Relaxed structures: ZrSiO4

Hydrostatic pressure was applied to ZrSiO4. The atoms and the lattice relaxed at each pressure.

ZrSiO4 (P2/c), at 1.5 GPa, relaxed in PBE:
{"group": "P2/c", "cell": {"a": 5.311, "b": 5.378, "c": 5.388, "beta": 117.28}, "sites": [["O", "4g", 0.2351, 0.3521, 0.6862], ["O", "4g", 0.3131, 0.1043, 0.3429], ["Si", "2f", 0.5, 0.1199, 0.75], ["Zr", "2e", 0, 0.358, 0.25]]}

ZrSiO4 (P2/c), at 3 GPa, relaxed in PBE:
{"group": "P2/c", "cell": {"a": 5.304, "b": 5.375, "c": 5.35, "beta": 117.27}, "sites": [["O", "4g", 0.236, 0.3525, 0.6885], ["O", "4g", 0.3128, 0.104, 0.3429], ["Si", "2f", 0.5, 0.1204, 0.75], ["Zr", "2e", 0, 0.3575, 0.25]]}

ZrSiO4 (P2/c), at 6 GPa, relaxed in PBE:
{"group": "P2/c", "cell": {"a": 5.289, "b": 5.368, "c": 5.28, "beta": 117.23}, "sites": [["O", "4g", 0.2376, 0.3532, 0.6928], ["O", "4g", 0.3121, 0.1035, 0.3424], ["Si", "2f", 0.5, 0.1215, 0.75], ["Zr", "2e", 0, 0.3563, 0.25]]}
